Relaxed structures: Nb4Si3GeSe4

In Nb4Si3GeSe4, every Se atom was replaced by S or Te. Each began in the structure of Nb4Si3GeSe4, and the atoms and the lattice relaxed within its symmetry.

Nb4Si3GeSe4 (I-42m), relaxed in LDA (VASP):
{"group": "I-42m", "cell": {"a": 4.845, "c": 18.235}, "sites": [["Ge", "2a", 0, 0, 0], ["Nb", "8i", 0.2449, 0.2449, 0.3902], ["Se", "8i", 0.248, 0.248, 0.1748], ["Si", "2b", 0, 0, 0.5], ["Si", "4c", 0, 0.5, 0]]}

Nb4Si3GeSe4 (I-42m), relaxed in optB88-vdW (CP2K):
{"group": "I-42m", "cell": {"a": 4.938, "c": 19.025}, "sites": [["Ge", "2a", 0, 0, 0], ["Nb", "8i", 0.2441, 0.2441, 0.3937], ["Se", "8i", 0.248, 0.248, 0.1712], ["Si", "2b", 0, 0, 0.5], ["Si", "4c", 0, 0.5, 0]]}

Nb4Si3GeS4 (I-42m), relaxed in rVV10 (our DFT code):
{"group": "I-42m", "cell": {"a": 4.956, "c": 15.939}, "sites": [["Ge", "2a", 0, 0, 0], ["Nb", "8i", 0.2393, 0.2393, 0.3723], ["S", "8i", 0.2443, 0.2443, 0.1889], ["Si", "2b", 0, 0, 0.5], ["Si", "4c", 0, 0.5, 0]]}

Nb4Si3GeTe4 (I-42m), relaxed in rVV10 (our DFT code):
{"group": "I-42m", "cell": {"a": 5.085, "c": 20.417}, "sites": [["Ge", "2a", 0, 0, 0], ["Nb", "8i", 0.2451, 0.2451, 0.4021], ["Si", "2b", 0, 0, 0.5], ["Si", "4c", 0, 0.5, 0], ["Te", "8i", 0.2479, 0.2479, 0.1692]]}

Nb4Si3GeTe4 (I-42m), relaxed in LDA (VASP):
{"group": "I-42m", "cell": {"a": 4.983, "c": 19.731}, "sites": [["Ge", "2a", 0, 0, 0], ["Nb", "8i", 0.2459, 0.2459, 0.4], ["Si", "2b", 0, 0, 0.5], ["Si", "4c", 0, 0.5, 0], ["Te", "8i", 0.2481, 0.2481, 0.1707]]}

Nb4Si3GeTe4 (I-42m), relaxed in optB88-vdW (CP2K):
{"group": "I-42m", "cell": {"a": 5.108, "c": 20.42}, "sites": [["Ge", "2a", 0, 0, 0], ["Nb", "8i", 0.2452, 0.2452, 0.4026], ["Si", "2b", 0, 0, 0.5], ["Si", "4c", 0, 0.5, 0], ["Te", "8i", 0.2481, 0.2481, 0.1678]]}

Nb4Si3GeS4 (I-42m), held on the lattice of Nb4Si3GeSe4, relaxed in r2SCAN+D3(BJ) (our DFT code):
{"group": "I-42m", "cell": {"a": 4.866, "c": 18.643}, "sites": [["Ge", "2a", 0, 0, 0], ["Nb", "8i", 0.2421, 0.2421, 0.3919], ["S", "8i", 0.2482, 0.2482, 0.164], ["Si", "2b", 0, 0, 0.5], ["Si", "4c", 0, 0.5, 0]]}

Nb4Si3GeS4 (I-42m), held on the lattice of Nb4Si3GeSe4, relaxed in rVV10 (our DFT code):
{"group": "I-42m", "cell": {"a": 4.933, "c": 19.033}, "sites": [["Ge", "2a", 0, 0, 0], ["Nb", "8i", 0.2417, 0.2417, 0.3927], ["S", "8i", 0.2482, 0.2482, 0.1636], ["Si", "2b", 0, 0, 0.5], ["Si", "4c", 0, 0.5, 0]]}
